Relaxed structures: Ge9Si7

In Ge9Si7, one Ge atom in 27 (site 6 of 9) was replaced by C, Al or P. All runs used one cell of 48 atoms, in which the atoms and the lattice relaxed.

C substituting for Ge (site 6 of 9) in Ge9Si7 (R3m), 1 in 27, relaxed in r2SCAN:
48
Lattice="5.849 -3.377 0 5.8489 3.3769 0.0001 1.9499 1.1258 25.4766" pbc="T T T"
Ge 5.857 -1.13 0.761
Ge 9.748 -1.116 0.761
Ge 7.79 2.246 0.758
Ge 5.867 -1.136 3.215
Ge 9.748 -1.105 3.215
Ge 7.781 2.241 3.213
Ge 1.981 1.107 4.074
Ge 5.818 1.108 4.074
Ge 9.748 1.162 4.074
Ge 1.995 1.099 6.523
Ge 5.804 1.1 6.523
Ge 9.748 1.178 6.523
Ge 7.799 0 7.266
Ge 5.849 3.377 7.266
Ge 3.899 0 7.602
C 3.899 0 9.722
Ge 7.799 0 9.677
Ge 5.849 3.377 9.677
Si 5.563 -0.96 10.337
Si 3.9 1.921 10.337
Si 8.085 2.416 10.337
Si 5.801 -1.098 12.687
Si 3.899 2.196 12.687
Si 7.846 2.279 12.687
Si 7.776 -2.238 13.454
Si 5.872 1.139 13.455
Si 9.748 1.099 13.454
Ge 7.781 -2.241 15.86
Ge 5.867 1.136 15.861
Ge 9.748 1.106 15.86
Si 3.899 0 16.638
Si 7.799 0 16.686
Si 5.849 3.378 16.686
Si 3.899 0 18.994
Si 7.8 0 19.026
Si 11.698 0.001 19.026
Ge 5.845 -1.121 19.826
Ge 3.901 2.245 19.826
Ge 7.802 2.253 19.826
Si 5.846 -1.122 22.225
Si 3.902 2.247 22.225
Si 7.8 2.252 22.225
Ge 7.797 -2.25 23.028
Ge 5.851 1.127 23.044
Ge 9.749 1.124 23.028
Si 7.798 -2.251 25.427
Si 9.749 1.125 25.427
Si 5.85 1.126 25.451

C substituting for Ge (site 6 of 9) in Ge9Si7 (R3m), 1 in 27, relaxed in PBEsol:
48
Lattice="5.8442 -3.3744 0.0001 5.844 3.374 0.0002 1.9487 1.1251 25.4428" pbc="T T T"
Ge 5.853 -1.13 0.759
Ge 9.74 -1.114 0.759
Ge 7.783 2.244 0.755
Ge 5.866 -1.137 3.211
Ge 9.74 -1.1 3.211
Ge 7.771 2.237 3.208
Ge 1.982 1.104 4.078
Ge 5.81 1.105 4.078
Ge 9.74 1.164 4.079
Ge 1.996 1.096 6.526
Ge 5.795 1.096 6.526
Ge 9.739 1.181 6.526
Ge 7.792 -0.001 7.273
Ge 5.843 3.374 7.273
Ge 3.896 0 7.615
C 3.897 0 9.715
Ge 7.793 0 9.689
Ge 5.845 3.375 9.689
Si 5.55 -0.954 10.322
Si 3.897 1.909 10.322
Si 8.088 2.42 10.322
Si 5.796 -1.096 12.667
Si 3.897 2.193 12.667
Si 7.841 2.278 12.666
Si 7.767 -2.235 13.428
Si 5.87 1.139 13.429
Si 9.741 1.095 13.428
Ge 7.773 -2.238 15.831
Ge 5.864 1.136 15.834
Ge 9.741 1.102 15.832
Si 3.896 0 16.602
Si 7.793 0 16.66
Si 11.689 0.001 16.66
Si 3.896 0 18.956
Si 7.794 -0.001 18.996
Si 11.689 0.001 18.997
Ge 5.839 -1.119 19.793
Ge 3.898 2.242 19.793
Ge 7.797 2.252 19.793
Si 5.841 -1.119 22.189
Si 3.9 2.244 22.189
Si 7.794 2.25 22.189
Ge 7.791 -2.248 22.99
Ge 5.847 1.126 23.011
Ge 9.741 1.122 22.991
Si 7.792 -2.249 25.387
Si 5.846 1.126 25.416
Si 9.741 1.123 25.387

Al substituting for Ge (site 6 of 9) in Ge9Si7 (R3m), 1 in 27, relaxed in r2SCAN:
48
Lattice="5.9114 -3.4135 0.0009 5.9109 3.4127 0.0018 1.9762 1.141 25.6956" pbc="T T T"
Ge 5.908 -1.138 0.702
Ge 3.939 2.272 0.702
Ge 7.882 2.275 0.703
Ge 5.906 -1.135 3.162
Ge 3.94 2.269 3.162
Ge 7.886 2.277 3.163
Ge 7.873 -2.272 4.008
Ge 5.917 1.141 4.009
Ge 9.851 1.128 4.009
Ge 1.978 1.134 6.459
Ge 5.905 1.134 6.46
Ge 9.853 1.145 6.46
Ge 3.94 -0.001 7.314
Ge 7.882 -0.001 7.327
Ge 5.911 3.413 7.327
Al 3.944 0.002 9.778
Ge 7.885 0.001 9.798
Ge 5.914 3.415 9.798
Si 5.935 -1.15 10.56
Si 9.854 -1.112 10.561
Si 7.861 2.263 10.561
Si 5.93 -1.143 12.919
Si 9.857 -1.12 12.92
Si 7.874 2.27 12.919
Si 1.981 1.137 13.666
Si 5.91 1.136 13.666
Si 9.857 1.147 13.667
Ge 1.98 1.138 16.076
Ge 5.912 1.138 16.077
Ge 9.857 1.145 16.078
Si 3.946 0.003 16.877
Si 7.886 0.002 16.867
Si 5.916 3.415 16.867
Si 3.946 0.003 19.224
Si 7.887 0.003 19.218
Si 5.916 3.415 19.218
Ge 5.917 -1.136 20.012
Ge 9.856 -1.134 20.013
Ge 7.885 2.277 20.013
Si 5.917 -1.136 22.416
Si 9.857 -1.135 22.417
Si 7.887 2.278 22.417
Ge 1.975 1.14 23.206
Ge 5.915 1.14 23.203
Ge 9.857 1.14 23.208
Si 1.975 1.14 25.614
Si 5.916 1.14 25.609
Si 9.857 1.14 25.616

Al substituting for Ge (site 6 of 9) in Ge9Si7 (R3m), 1 in 27, relaxed in PBEsol:
48
Lattice="5.9065 -3.4108 0.001 5.9058 3.4097 0.002 1.9752 1.1404 25.663" pbc="T T T"
Ge 5.903 -1.137 0.697
Ge 3.936 2.27 0.697
Ge 7.876 2.273 0.699
Ge 5.901 -1.134 3.156
Ge 3.937 2.267 3.156
Ge 7.88 2.276 3.157
Ge 7.866 -2.27 4.007
Ge 5.913 1.14 4.008
Ge 9.843 1.126 4.008
Ge 1.977 1.133 6.456
Ge 5.9 1.133 6.458
Ge 9.845 1.145 6.458
Ge 3.937 -0.001 7.318
Ge 7.875 -0.001 7.327
Ge 5.906 3.41 7.327
Al 3.941 0.002 9.781
Ge 7.878 0.001 9.796
Ge 5.909 3.412 9.796
Si 5.93 -1.149 10.552
Si 9.846 -1.111 10.553
Si 7.854 2.261 10.552
Si 5.925 -1.142 12.906
Si 9.849 -1.119 12.907
Si 7.866 2.268 12.907
Si 1.98 1.135 13.646
Si 5.904 1.135 13.646
Si 9.848 1.146 13.648
Ge 1.979 1.137 16.054
Ge 5.907 1.137 16.055
Ge 9.849 1.145 16.056
Si 7.88 0.002 16.841
Si 5.911 3.413 16.841
Si 3.943 0.003 16.854
Si 3.944 0.003 19.197
Si 7.88 0.003 19.188
Si 5.912 3.413 19.188
Ge 5.913 -1.136 19.981
Ge 9.848 -1.133 19.982
Ge 7.879 2.275 19.982
Si 5.913 -1.135 22.383
Si 9.849 -1.133 22.384
Si 7.881 2.276 22.384
Ge 1.975 1.14 23.172
Ge 5.911 1.139 23.168
Ge 9.849 1.14 23.174
Si 1.975 1.14 25.577
Si 5.912 1.14 25.571
Si 9.85 1.139 25.579

P substituting for Ge (site 6 of 9) in Ge9Si7 (R3m), 1 in 27, relaxed in r2SCAN:
48
Lattice="5.8972 -3.405 0.0007 5.8969 3.4046 0.0015 1.9705 1.1377 25.6029" pbc="T T T"
Ge 5.901 -1.135 0.721
Ge 9.83 -1.132 0.721
Ge 7.862 2.269 0.72
Ge 5.899 -1.139 3.178
Ge 9.826 -1.132 3.178
Ge 7.855 2.265 3.178
Ge 1.973 1.127 4.024
Ge 5.884 1.127 4.025
Ge 9.825 1.144 4.025
Ge 7.865 -2.266 6.474
Ge 5.905 1.139 6.474
Ge 9.833 1.134 6.474
Ge 3.936 0.002 7.335
Ge 7.867 0.002 7.297
Ge 5.901 3.408 7.297
Ge 7.864 -0.001 9.729
Ge 11.794 0.001 9.73
P 3.934 0.001 9.775
Si 5.86 -1.108 10.513
Si 3.936 2.224 10.513
Si 7.901 2.292 10.513
Si 5.881 -1.122 12.857
Si 3.935 2.249 12.857
Si 7.885 2.282 12.858
Si 7.859 -2.265 13.582
Si 5.908 1.141 13.581
Si 9.831 1.128 13.583
Ge 7.86 -2.265 15.992
Ge 5.906 1.14 15.992
Ge 9.831 1.129 15.993
Si 3.934 0.001 16.775
Si 7.865 0.001 16.793
Si 5.9 3.406 16.793
Si 3.936 0.003 19.126
Si 7.867 0.002 19.136
Si 5.902 3.407 19.136
Ge 5.901 -1.132 19.931
Ge 3.936 2.271 19.931
Ge 7.868 2.273 19.932
Si 5.898 -1.133 22.332
Si 3.933 2.269 22.332
Si 7.865 2.271 22.334
Ge 7.864 -2.269 23.128
Ge 5.899 1.136 23.132
Ge 9.83 1.135 23.129
Si 7.869 -2.266 25.53
Si 5.904 1.139 25.536
Si 9.835 1.138 25.531

P substituting for Ge (site 6 of 9) in Ge9Si7 (R3m), 1 in 27, relaxed in PBEsol:
48
Lattice="5.8918 -3.4013 0.0018 5.8921 3.4018 0.0036 1.9759 1.1408 25.5735" pbc="T T T"
Ge 5.897 -1.134 0.716
Ge 9.822 -1.129 0.718
Ge 7.855 2.268 0.716
Ge 5.895 -1.139 3.172
Ge 9.817 -1.128 3.173
Ge 7.847 2.263 3.173
Ge 1.972 1.125 4.021
Ge 5.877 1.125 4.023
Ge 9.817 1.146 4.024
Ge 7.859 -2.263 6.47
Ge 5.9 1.138 6.472
Ge 9.825 1.135 6.472
Ge 3.933 0.003 7.339
Ge 7.861 0.003 7.296
Ge 5.897 3.405 7.296
Ge 7.86 0.001 9.729
Ge 11.787 0.004 9.73
P 3.934 0.004 9.769
Si 5.853 -1.102 10.512
Si 3.936 2.218 10.512
Si 7.902 2.295 10.512
Si 5.878 -1.117 12.852
Si 3.936 2.248 12.852
Si 7.885 2.285 12.853
Si 7.854 -2.258 13.569
Si 5.91 1.145 13.567
Si 9.827 1.127 13.57
Ge 7.857 -2.258 15.976
Ge 5.907 1.143 15.975
Ge 9.828 1.131 15.977
Si 3.936 0.005 16.751
Si 7.864 0.005 16.774
Si 5.9 3.406 16.774
Si 3.939 0.007 19.098
Si 7.867 0.007 19.113
Si 5.903 3.408 19.113
Ge 5.901 -1.126 19.903
Ge 3.939 2.272 19.903
Ge 7.868 2.275 19.906
Si 5.898 -1.128 22.303
Si 3.936 2.27 22.303
Si 7.865 2.273 22.305
Ge 7.862 -2.262 23.097
Ge 5.9 1.139 23.101
Ge 9.827 1.137 23.098
Si 7.869 -2.259 25.496
Si 5.907 1.142 25.503
Si 9.834 1.141 25.497
